Relaxed structures: Hg2SeTe

Shear strain was applied to Hg2SeTe between [110] and [001]. The strain is the decrease of the right angle between them, in hundredths of a radian. Indices refer to the conventional cell of the ordered crystal (P-4m2). On the cubic axes of the simpler crystal in which Se and Te aren't told apart, [001] is of the type <100> and [110] is of the type <100>. Only the atoms relaxed in the strained cells.

Hg2SeTe (P-4m2), +1.8% shear strain between [110] and [001], relaxed in PBE (VASP):
{"group": "C2", "cell": {"a": 6.479, "b": 6.478, "c": 6.444, "beta": 91.03}, "sites": [["Hg", "4c", 0.2469, 0.748, 0.7645], ["Se", "2a", 0, 0.5001, 0], ["Te", "2b", 0, 0.004, 0.5]]}

Hg2SeTe (P-4m2), +3.6% shear strain between [110] and [001], relaxed in PBE (VASP):
{"group": "C2", "cell": {"a": 6.48, "b": 6.478, "c": 6.445, "beta": 92.06}, "sites": [["Hg", "4c", 0.2416, 0.7459, 0.7644], ["Se", "2a", 0, 0.4989, 0], ["Te", "2b", 0, 0.0093, 0.5]]}

Hg2SeTe (P-4m2), +5.4% shear strain between [110] and [001], relaxed in PBE (VASP):
{"group": "C2", "cell": {"a": 6.481, "b": 6.478, "c": 6.446, "beta": 93.09}, "sites": [["Hg", "4c", 0.2374, 0.744, 0.7642], ["Se", "2a", 0, 0.4982, 0], ["Te", "2b", 0, 0.0137, 0.5]]}
